Relaxed structures: Sc6FeAg2

Biaxial strain was applied to Sc6FeAg2 in the (010) plane. Positive strain is tensile. Indices refer to the conventional cell of the ordered crystal (Amm2). The atoms and the rest of the lattice relaxed, so that the only stress is the imposed one.

Sc6FeAg2 (Amm2), unstable to distortion according to a learned potential, relaxed in r2SCAN-L (VASP):
{"group": "Amm2", "cell": {"a": 3.622, "b": 13.909, "c": 7.457}, "sites": [["Ag", "4e", 0.5, 0.1671, 0.1036], ["Fe", "2a", 0, 0, 0.6228], ["Sc", "2a", 0, 0, 0.0016], ["Sc", "2b", 0.5, 0, 0.3708], ["Sc", "4d", 0, 0.1972, 0.399], ["Sc", "4e", 0.5, 0.1203, 0.7224]]}

Sc6FeAg2 (Amm2), -0.8% biaxial strain in the (010) plane, relaxed in PBEsol (VASP):
{"group": "Amm2", "cell": {"a": 3.466, "b": 14.005, "c": 7.41}, "sites": [["Ag", "4e", 0.5, 0.1658, 0.1015], ["Fe", "2a", 0, 0, 0.6309], ["Sc", "2a", 0, 0, 0.0008], ["Sc", "2b", 0.5, 0, 0.3759], ["Sc", "4d", 0, 0.1983, 0.3962], ["Sc", "4e", 0.5, 0.1225, 0.721]]}

Sc6FeAg2 (Amm2), +0.8% biaxial strain in the (010) plane, relaxed in PBEsol (VASP):
{"group": "Amm2", "cell": {"a": 3.522, "b": 13.706, "c": 7.529}, "sites": [["Ag", "4e", 0.5, 0.1656, 0.1033], ["Fe", "2a", 0, 0, 0.626], ["Sc", "2a", 0, 0, 0.0007], ["Sc", "2b", 0.5, 0, 0.3747], ["Sc", "4d", 0, 0.2, 0.3986], ["Sc", "4e", 0.5, 0.1217, 0.7199]]}

Sc6FeAg2 (Amm2), +1.6% biaxial strain in the (010) plane, relaxed in PBEsol (VASP):
{"group": "Amm2", "cell": {"a": 3.55, "b": 13.51, "c": 7.589}, "sites": [["Ag", "4e", 0.5, 0.165, 0.104], ["Fe", "2a", 0, 0, 0.624], ["Sc", "2a", 0, 0, 0.9993], ["Sc", "2b", 0.5, 0, 0.374], ["Sc", "4d", 0, 0.2019, 0.4012], ["Sc", "4e", 0.5, 0.1216, 0.7187]]}

Sc6FeAg2 (Amm2), +1.6% biaxial strain in the (010) plane, relaxed in r2SCAN-L (VASP):
{"group": "Amm2", "cell": {"a": 3.68, "b": 13.508, "c": 7.576}, "sites": [["Ag", "4e", 0.5, 0.1666, 0.1054], ["Fe", "2a", 0, 0, 0.6147], ["Sc", "2a", 0, 0, 0.0007], ["Sc", "2b", 0.5, 0, 0.3689], ["Sc", "4d", 0, 0.1993, 0.403], ["Sc", "4e", 0.5, 0.1198, 0.722]]}

Sc6FeAg2 (Amm2), +1.6% biaxial strain in the (010) plane, other dimensions held, relaxed in PBEsol (VASP):
{"group": "Amm2", "cell": {"a": 3.55, "b": 13.865, "c": 7.589}, "sites": [["Ag", "4e", 0.5, 0.1659, 0.1033], ["Fe", "2a", 0, 0, 0.6269], ["Sc", "2a", 0, 0, 0.9997], ["Sc", "2b", 0.5, 0, 0.3761], ["Sc", "4d", 0, 0.1999, 0.3981], ["Sc", "4e", 0.5, 0.1208, 0.7197]]}
